Relaxed structures: PtPd2Au

Films of PtPd2Au with (11-20) faces were cut to different thicknesses. Each has the bulk's composition, and bare surfaces. The in-plane lattice was held at the bulk's, and all atoms relaxed.

The (11-20) surface of PtPd2Au (C2/m), 4.2 Å film, relaxed in r2SCAN:
12
Lattice="9.3506 0.002 0 -0.8388 4.772 0 0 0 15.7796" pbc="T T F"
Au 4.674 0.002 6.456
Pd 2.051 1.226 6.556
Pt 8.93 2.389 6.646
Pd 6.458 3.55 6.556
Pt 9.349 0.003 7.89
Pd 6.788 1.13 7.89
Au 4.255 2.388 7.89
Pd 1.721 3.647 7.89
Pt 8.93 2.389 9.134
Pd 2.051 1.226 9.223
Pd 6.458 3.55 9.223
Au 4.674 0.002 9.324

The (11-20) surface of PtPd2Au (C2/m), 4.2 Å film, relaxed in PBEsol:
12
Lattice="9.2626 -0.0012 0 -0.8325 4.7379 0 0 0 15.7796" pbc="T T F"
Au 4.63 0.001 6.475
Pd 2.032 1.213 6.57
Pt 8.845 2.369 6.634
Pd 6.395 3.526 6.57
Pt 9.261 0 7.89
Pd 6.735 1.129 7.89
Au 4.214 2.37 7.89
Pd 1.693 3.61 7.89
Pt 8.845 2.369 9.145
Pd 2.032 1.213 9.209
Pd 6.395 3.526 9.209
Au 4.63 0.001 9.304

The (11-20) surface of PtPd2Au (C2/m), 5.6 Å film, relaxed in r2SCAN:
16
Lattice="9.3506 0.002 0 -0.8388 4.772 0 0 0 17.168" pbc="T T F"
Pd 2.083 1.211 6.505
Pd 6.444 3.552 6.513
Au 3.847 4.772 6.486
Pt -0.41 2.373 6.8
Pt -0.829 4.76 7.584
Au 4.258 2.385 7.755
Pd 6.826 1.144 7.878
Pd 1.699 3.628 7.87
Pd 2.102 1.248 9.29
Pd 6.39 3.536 9.298
Au 4.67 0.006 9.413
Pt 8.919 2.404 9.584
Pt 9.338 0.019 10.368
Pd 6.845 1.181 10.663
Au 4.242 2.391 10.682
Pd 1.646 3.611 10.655

The (11-20) surface of PtPd2Au (C2/m), 5.6 Å film, relaxed in PBEsol:
16
Lattice="9.2626 -0.0012 0 -0.8325 4.7379 0 0 0 17.168" pbc="T T F"
Au 4.634 0 6.502
Pd 2.062 1.21 6.539
Pd 6.371 3.526 6.542
Pt -0.414 2.366 6.794
Pt -0.83 4.735 7.634
Au 4.215 2.369 7.775
Pd 6.758 1.132 7.878
Pd 1.675 3.606 7.876
Pd 2.085 1.24 9.29
Pd 6.336 3.503 9.292
Au 4.628 0.002 9.393
Pt 8.841 2.375 9.534
Pt 9.257 0.006 10.374
Pd 6.781 1.162 10.629
Pd 1.64 3.584 10.626
Au 4.209 2.371 10.666

The (11-20) surface of PtPd2Au (C2/m), 6.9 Å film, relaxed in r2SCAN:
20
Lattice="9.3506 0.002 0 -0.8388 4.772 0 0 0 18.5564" pbc="T T F"
Au 4.673 0.003 6.422
Pd 2.062 1.193 6.569
Pd 6.446 3.585 6.569
Pt 8.929 2.39 6.744
Au 4.254 2.389 7.747
Pt 9.349 0.004 7.813
Pd 6.794 1.154 7.83
Pd 1.714 3.625 7.83
Au 4.673 0.003 9.278
Pd 2.086 1.23 9.278
Pt 8.929 2.39 9.278
Pd 6.422 3.548 9.278
Pt 9.349 0.004 10.744
Pd 6.794 1.154 10.727
Pd 1.714 3.625 10.727
Au 4.254 2.389 10.809
Pt 8.929 2.39 11.813
Pd 2.062 1.193 11.987
Pd 6.446 3.585 11.987
Au 4.673 0.003 12.135

The (11-20) surface of PtPd2Au (C2/m), 6.9 Å film, relaxed in PBEsol:
20
Lattice="9.2626 -0.0012 0 -0.8325 4.7379 0 0 0 18.5564" pbc="T T F"
Au 4.629 0.002 6.452
Pd 2.042 1.186 6.592
Pd 6.384 3.556 6.592
Pt 8.844 2.37 6.736
Pt 9.261 0.001 7.844
Pd 6.737 1.148 7.843
Au 4.213 2.371 7.77
Pd 1.69 3.594 7.843
Au 4.629 0.002 9.278
Pd 2.077 1.218 9.278
Pt 8.844 2.37 9.278
Pd 6.35 3.523 9.278
Pt 9.261 0.001 10.712
Pd 6.737 1.148 10.713
Pd 1.69 3.594 10.713
Au 4.213 2.371 10.787
Pt 8.844 2.37 11.821
Pd 2.042 1.186 11.964
Pd 6.384 3.556 11.964
Au 4.629 0.002 12.105

The (11-20) surface of PtPd2Au (C2/m), 8.3 Å film, relaxed in r2SCAN:
24
Lattice="9.3506 0.002 0 -0.8388 4.772 0 0 0 19.9449" pbc="T T F"
Au 4.673 0.004 6.384
Pd 2.033 1.185 6.535
Pd 6.475 3.594 6.535
Pt 8.929 2.391 6.752
Au 4.254 2.39 7.687
Pd 6.791 1.155 7.824
Pd 1.717 3.624 7.824
Pt 9.348 0.005 7.898
Au 4.673 0.004 9.265
Pd 2.112 1.248 9.271
Pt 8.929 2.391 9.332
Pd 6.395 3.531 9.271
Pt 9.348 0.005 10.613
Pd 6.815 1.145 10.674
Au 4.254 2.39 10.68
Pd 1.692 3.634 10.674
Pt 8.929 2.391 12.047
Pd 2.136 1.238 12.121
Pd 6.371 3.541 12.121
Au 4.673 0.004 12.258
Pt 9.348 0.005 13.193
Pd 6.894 1.208 13.409
Pd 1.613 3.571 13.409
Au 4.254 2.39 13.561

The (11-20) surface of PtPd2Au (C2/m), 8.3 Å film, relaxed in PBEsol:
24
Lattice="9.2626 -0.0012 0 -0.8325 4.7379 0 0 0 19.9449" pbc="T T F"
Au 4.629 0.002 6.43
Pd 2.019 1.179 6.568
Pd 6.406 3.562 6.568
Pt 8.844 2.37 6.745
Au 4.213 2.371 7.728
Pd 6.735 1.15 7.846
Pd 1.691 3.592 7.846
Pt 9.26 0.001 7.897
Au 4.629 0.002 9.273
Pd 2.088 1.229 9.279
Pt 8.844 2.37 9.334
Pd 6.337 3.513 9.279
Pt 9.26 0.001 10.611
Pd 6.754 1.144 10.666
Au 4.213 2.371 10.672
Pd 1.672 3.598 10.666
Pt 8.844 2.37 12.048
Pd 2.107 1.223 12.099
Pd 6.318 3.519 12.099
Au 4.629 0.002 12.217
Pt 9.26 0.001 13.2
Pd 6.823 1.194 13.377
Pd 1.603 3.548 13.377
Au 4.213 2.371 13.515
